Hexagonal CaAlPO from first principles

This crystal was derived from CaAlAsO (P63mc) by replacing As by P.

How was it computed?
We optimised the atoms and lattice with plane-wave r2SCAN in VASP, keeping the symmetry. We then ran the hybrid HSE06 (VASP) on the result. For comparison we relaxed it with PBEsol (VASP).

Computing times, on virtual CPUs of a shared Intel Xeon server
Method | k-points | One run
r2SCAN (VASP) | 8×8×2 | 2.2 min on 1 CPU
PBEsol (VASP) | 8×8×2 | 53 s on 1 CPU
mBJ (VASP) | 8×8×2 | 1.8 min on 1 CPU
HSE06 (VASP) | 4×4×1 | 2.3 min on 1 CPU
N12-SX (VASP) | 4×4×1 | 2 min on 1 CPU
HSE06+BSE (VASP) | 11×11×3 | 44 min on 16 CPUs
One run is the wall time to compute the 8-atom cell from scratch, at fixed geometry with those k-points, plus any analysis of its bands, orbitals and charges, which differs between methods. The time of a method with +BSE in its name includes its semilocal bands and screening, but not the run whose gap it borrows.

The formation energy's elemental references include orthorhombic P. For the thermal conductivity, force constants were fitted to randomly displaced supercells, with k-meshes of their own, for the phonons' Boltzmann equation with three-phonon, four-phonon and isotope scattering. The crystal is perfect, ordered and at its 0 K volume, and conduction and scattering by electrons are left out. With r2SCAN or PBEsol, half of about 90 measured crystals came within a fifth and nine in ten within a factor of 2, not counting the softest and most anharmonic, for which no value is given. Where no program gave Born charges under r2SCAN, PBEsol's were used, which in eleven tests changed a value by up to 4%. A learned potential lacks long-range dipole forces, and is typically 10 to 25% from DFT.

Where are the atoms?
The crystal is hexagonal, P63mc (No. 186), with a = 3.806 Å, c = 11.186 Å. Its sites are O 2a (0, 0, 0.0658); Al 2a (0, 0, 0.2226); Ca 2b (2/3, 1/3, 0.4952); P 2b (1/3, 2/3, 0.3006).

What does the calculation predict?
Band gap (eV): r2SCAN gives 2.75, HSE06 gives 3.19, PBEsol gives 2.24
Formation energy (eV/atom): r2SCAN gives −2.152, PBEsol gives −1.962
Volume per atom (Å³): r2SCAN gives 17.54, PBEsol gives 17.29
Mean lattice thermal conductivity at 300 K (W/(m K)): r2SCAN gives 13.12, PBEsol gives 11.04

In r2SCAN the gap is indirect; the valence edge is mainly P p. Excitons were added by the Bethe-Salpeter equation (HSE06+BSE, in VASP), on r2SCAN bands moved rigidly to the gap of HSE06. The equation's k-mesh and limited bands can put its refractive index 5% off, or 10% near the absorption edge. HSE06's gap is often 1 to 3 eV too narrow in a wide-gap crystal, and about 1 eV in a thin film, which puts the excitons too low by as much, and an index up to 15% too high. In HSE06+BSE, the mean refractive index at 589 nm is 2.62.

What is known of its stability?
At 0 K, r2SCAN finds no imaginary vibration at the zone centre.